Relaxed structures: Si2N2O

In Si2N2O, one O atom in 6 was replaced by F, Cl or As. All runs used one cell of 30 atoms, in which the atoms and the lattice relaxed.

F substituting for O in Si2N2O (Cmc21), 1 in 6, spin-polarized, relaxed in PBE (VASP):
30
Lattice="-4.5753 2.7957 -4.9074 4.5753 2.7957 -4.9074 0 -5.5484 -4.883" pbc="T T T"
O 0 1.361 -13.48
O 0 -1.017 -11.127
Si -1.608 -0.801 -10.907
Si 1.608 -0.801 -10.907
N -2.02 -0.695 -9.23
N 2.02 -0.695 -9.23
O 0 1.084 -8.628
Si -3.004 -1.899 -8.45
Si 3.004 -1.899 -8.45
Si -1.605 0.809 -8.451
Si 1.605 0.809 -8.451
N -2.511 -2.106 -6.793
N 2.511 -2.106 -6.793
N -2.048 0.676 -6.776
N 2.048 0.676 -6.776
N -2.443 3.454 -6.814
N 2.443 3.454 -6.814
O 0 -1.09 -6.161
Si -2.995 1.97 -6.087
Si 2.995 1.97 -6.087
Si -1.622 -0.833 -6.002
Si 1.622 -0.833 -6.002
N -2.802 2.108 -4.366
N 2.802 2.108 -4.366
N -2.112 -0.704 -4.342
N 2.112 -0.704 -4.342
F 0 1.232 -3.822
Si -1.848 0.853 -3.609
Si 1.848 0.853 -3.609
O 0 -1.057 -1.574

Cl substituting for O in Si2N2O (Cmc21), 1 in 6, spin-polarized, relaxed in PBE (VASP):
30
Lattice="-4.6529 2.7965 -4.9042 4.6529 2.7965 -4.9042 0 -5.5269 -4.8666" pbc="T T T"
O 0 1.483 -13.349
O 0 -0.908 -11.055
Si -1.621 -0.788 -10.872
Si 1.621 -0.788 -10.872
N -2.075 -0.706 -9.209
N 2.075 -0.706 -9.209
O 0 1 -8.542
Si -3.104 -1.873 -8.423
Si 3.104 -1.873 -8.423
Si -1.619 0.78 -8.417
Si 1.619 0.78 -8.417
N -2.525 -2.124 -6.791
N 2.525 -2.124 -6.791
N -2.113 0.656 -6.754
N 2.113 0.656 -6.754
N -2.359 3.407 -6.814
N 2.359 3.407 -6.814
O 0 -1.06 -6.072
Si -3.086 1.977 -6.128
Si 3.086 1.977 -6.128
Si -1.651 -0.845 -5.977
Si 1.651 -0.845 -5.977
N -3.071 2.112 -4.39
N 3.071 2.112 -4.39
N -2.24 -0.715 -4.343
N 2.24 -0.715 -4.343
Cl 0 1.468 -3.908
Si -2.118 0.861 -3.621
Si 2.118 0.861 -3.621
O 0 -0.98 -1.727

As substituting for O in Si2N2O (Cmc21), 1 in 6, spin-polarized, relaxed in PBE (VASP):
30
Lattice="-4.6158 2.7882 -4.8984 4.6158 2.7882 -4.8984 0 -5.5216 -4.8674" pbc="T T T"
O 0 1.397 -13.417
O 0 -0.966 -11.1
Si -1.614 -0.817 -10.873
Si 1.614 -0.817 -10.873
N -2.057 -0.712 -9.207
N 2.057 -0.712 -9.207
O 0 1.034 -8.592
Si -3.059 -1.913 -8.429
Si 3.059 -1.913 -8.429
Si -1.615 0.782 -8.422
Si 1.615 0.782 -8.422
N -2.525 -2.127 -6.78
N 2.525 -2.127 -6.78
N -2.424 3.396 -6.787
N 2.424 3.396 -6.787
N -2.07 0.645 -6.749
N 2.07 0.645 -6.749
O 0 -1.1 -6.118
Si -3.05 1.931 -6.076
Si 3.05 1.931 -6.076
Si -1.632 -0.862 -5.98
Si 1.632 -0.862 -5.98
N -2.141 -0.725 -4.326
N 2.141 -0.725 -4.326
N -2.959 2.043 -4.346
N 2.959 2.043 -4.346
As 0 2.051 -3.96
Si -1.909 0.835 -3.593
Si 1.909 0.835 -3.593
O 0 -1.051 -1.652
